Relaxed structures: LiGaI4

One point defect at a time was put into LiGaI4: Li vacancy; Ga vacancy. The perfect cell has 48 atoms. Its lattice was held, and the atoms relaxed.

LiGaI4 (I-4), relaxed in r2SCAN:
{"group": "I-4", "cell": {"a": 6.579, "c": 11.431}, "sites": [["Ga", "2c", 0, 0.5, 0.25], ["I", "8g", 0.221, 0.736, 0.3763], ["Li", "2a", 0, 0, 0]]}

LiGaI4 (I-4), relaxed in PBEsol:
{"group": "I-4", "cell": {"a": 6.477, "c": 11.113}, "sites": [["Ga", "2c", 0, 0.5, 0.25], ["I", "8g", 0.2191, 0.7438, 0.3796], ["Li", "2a", 0, 0, 0]]}

A neutral Li vacancy in LiGaI4 (I-4), 48-atom cell, spin-polarized, relaxed in r2SCAN:
{"group": "I-4", "cell": {"a": 13.158, "c": 22.863}, "sites": [["Ga", "8g", 0.0012, 0.7491, 0.6244], ["Ga", "8g", 0.0028, 0.2483, 0.1234], ["I", "8g", 0.1082, 0.133, 0.6884], ["I", "8g", 0.1096, 0.6344, 0.1872], ["I", "8g", 0.11, 0.861, 0.0583], ["I", "8g", 0.1124, 0.1322, 0.1884], ["I", "8g", 0.1132, 0.6304, 0.6865], ["I", "8g", 0.1177, 0.3604, 0.5614], ["I", "8g", 0.119, 0.8611, 0.5619], ["I", "8g", 0.121, 0.3627, 0.0624], ["Li", "2b", 0, 0, 0.5], ["Li", "4f", 0, 0.5, 0.0009], ["Li", "8g", 0.2489, 0.2497, 0.75]]}

A neutral Li vacancy in LiGaI4 (I-4), 48-atom cell, spin-polarized, relaxed in PBEsol:
{"group": "I-4", "cell": {"a": 12.955, "c": 22.225}, "sites": [["Ga", "8g", 0.0009, 0.7487, 0.6243], ["Ga", "8g", 0.0035, 0.2478, 0.1231], ["I", "8g", 0.1074, 0.1295, 0.6899], ["I", "8g", 0.1083, 0.631, 0.1884], ["I", "8g", 0.1093, 0.862, 0.0548], ["I", "8g", 0.1115, 0.1282, 0.1905], ["I", "8g", 0.112, 0.6259, 0.6879], ["I", "8g", 0.1219, 0.3596, 0.5595], ["I", "8g", 0.1229, 0.86, 0.5604], ["I", "8g", 0.1259, 0.3621, 0.061], ["Li", "2b", 0, 0, 0.5], ["Li", "4f", 0, 0.5, 0.0015], ["Li", "8g", 0.2488, 0.2498, 0.7505]]}

A neutral Ga vacancy in LiGaI4 (I-4), 48-atom cell, spin-polarized, relaxed in r2SCAN:
47
Lattice="-13.1582 0 0 0 -13.1582 0 -6.5791 -6.5791 11.4313" pbc="T T T"
Li -6.761 -13.065 0.039
Li -12.99 -0.082 0.036
I -10.942 -11.928 1.14
I -8.809 -1.219 1.142
I -4.789 -11.596 1.443
I -8.386 -8.134 1.438
I -1.842 -8.14 1.377
I -11.364 -5.022 1.438
I -4.746 -5.018 1.378
I -1.8 -1.552 1.442
Ga -3.294 -13.154 2.839
Ga -9.875 -6.578 2.844
Ga -3.293 -6.579 2.813
I -11.451 -8.065 4.241
I -8.297 -5.089 4.239
I -4.834 -14.644 4.274
I -14.911 -11.665 4.275
I -4.851 -8.017 4.269
I -14.894 -5.14 4.268
I -10.938 -13.998 4.77
I -8.82 -12.307 4.764
Li -3.336 -9.858 5.718
Li -16.408 -3.295 5.711
Li -9.671 -16.457 5.836
Li -10.078 -9.854 5.842
I -14.321 -14.889 6.798
I -5.413 -11.427 6.81
I -8.193 -8.306 7.083
I -11.546 -4.852 7.088
I -14.796 -8.226 7.241
I -4.95 -4.924 7.235
I -7.836 -15.026 7.28
I -11.912 -11.282 7.289
Ga -13.009 -16.388 8.455
Ga -6.733 -9.925 8.457
Ga -6.403 -16.586 8.734
Ga -13.345 -9.722 8.743
I -14.649 -17.701 9.895
I -11.515 -14.877 9.9
I -8.232 -11.433 9.901
I -18.257 -8.606 9.899
I -8.025 -18.012 10.109
I -18.077 -15.032 10.139
I -14.829 -11.277 10.147
I -11.723 -8.296 10.118
Li -6.586 -13.166 11.385
Li -13.163 -13.147 11.387

A neutral Ga vacancy in LiGaI4 (I-4), 48-atom cell, spin-polarized, relaxed in PBEsol:
47
Lattice="-12.9547 0 0 0 -12.9547 0 -6.4774 -6.4774 11.1125" pbc="T T T"
Li -6.714 -12.82 0.068
Li -12.739 -0.118 0.058
I -10.72 -11.701 1.102
I -8.732 -1.246 1.105
I -1.825 -8.07 1.296
I -4.659 -4.888 1.3
I -4.701 -11.359 1.37
I -8.255 -8.041 1.355
I -11.191 -4.911 1.358
I -1.789 -1.582 1.366
Ga -3.243 -6.482 2.722
Ga -3.242 -12.947 2.755
Ga -9.723 -6.477 2.763
I -11.313 -7.943 4.149
I -8.128 -5.009 4.144
I -4.794 -14.403 4.203
I -14.642 -11.493 4.2
I -4.83 -7.88 4.17
I -14.606 -5.079 4.164
I -8.626 -12.169 4.72
I -10.883 -13.749 4.794
Li -16.131 -3.251 5.534
Li -9.567 -16.172 5.64
Li -9.872 -9.744 5.64
Li -3.31 -9.706 5.56
I -13.858 -14.698 6.373
I -5.531 -11.227 6.42
I -8.155 -8.057 6.91
I -11.264 -4.912 6.926
I -14.59 -8.033 7.017
I -4.853 -4.906 7.006
I -7.691 -14.788 7.071
I -11.75 -11.099 7.095
Ga -12.715 -16.183 8.194
Ga -6.703 -9.732 8.195
Ga -6.298 -16.374 8.516
Ga -13.149 -9.515 8.534
I -14.48 -17.352 9.605
I -11.261 -14.647 9.637
I -8.177 -11.248 9.644
I -17.92 -8.538 9.62
I -7.923 -17.782 9.892
I -17.765 -14.848 9.94
I -11.524 -8.11 9.912
I -14.636 -11.048 9.951
Li -6.496 -12.965 11.048
Li -12.95 -12.937 11.051
